Relaxed structures: Cu2O

In Cu2O, one Cu atom in 16 was replaced by Co, Cd or Pb. All runs used one cell of 24 atoms, in which the atoms and the lattice relaxed.

Co substituting for Cu in Cu2O (Pn-3m), 1 in 16, spin-polarized, relaxed in PBE (VASP):
{"group": "R-3m", "cell": {"a": 12.33, "c": 7.277}, "sites": [["Co", "3b", 0, 0, 0.5], ["Cu", "9d", 0, 0.5, 0.5], ["Cu", "18g", 0, 0.2487, 0.5], ["Cu", "18h", 0.0838, 0.1676, 0.1738], ["O", "6c", 0, 0, 0.2473], ["O", "18h", 0.0012, 0.5006, 0.7554]]}

Cd substituting for Cu in Cu2O (Pn-3m), 1 in 16, spin-polarized, relaxed in PBE (VASP):
{"group": "R-3m", "cell": {"a": 11.908, "c": 8.134}, "sites": [["Cd", "3a", 0, 0, 0], ["Cu", "9e", 0, 0.5, 0], ["Cu", "18f", 0, 0.2451, 0], ["Cu", "18h", 0.0844, 0.1689, 0.6388], ["O", "6c", 0, 0, 0.2804], ["O", "18h", 0.0077, 0.5038, 0.7683]]}

Pb substituting for Cu in Cu2O (Pn-3m), 1 in 16, relaxed in PBE (VASP):
{"group": "R-3m", "cell": {"a": 11.9, "c": 8.281}, "sites": [["Cu", "9e", 0, 0.5, 0], ["Cu", "18f", 0, 0.2504, 0], ["Cu", "18h", 0.0848, 0.1696, 0.6322], ["O", "6c", 0, 0, 0.2922], ["O", "18h", 0.009, 0.5045, 0.7712], ["Pb", "3a", 0, 0, 0]]}
